Relaxed structures: PdNi3SiGe3

In PdNi3SiGe3, every Ni atom was replaced by Ru or Pt. Each began in the structure of PdNi3SiGe3, and the atoms and the lattice relaxed within its symmetry.

PdPt3SiGe3 (Pm), held on the lattice of PdNi3SiGe3, relaxed in PBEsol (VASP):
{"group": "Pm", "cell": {"a": 5.387, "b": 3.436, "c": 5.834, "beta": 90.2}, "sites": [["Ge", "1a", 0.1724, 0, 0.4185], ["Ge", "1a", 0.6702, 0, 0.0784], ["Ge", "1b", 0.8245, 0.5, 0.5847], ["Pd", "1a", 0.5085, 0, 0.6894], ["Pt", "1a", 0.0201, 0, 0.8171], ["Pt", "1b", 0.4868, 0.5, 0.3144], ["Pt", "1b", 0.9922, 0.5, 0.1802], ["Si", "1b", 0.3253, 0.5, 0.9174]]}
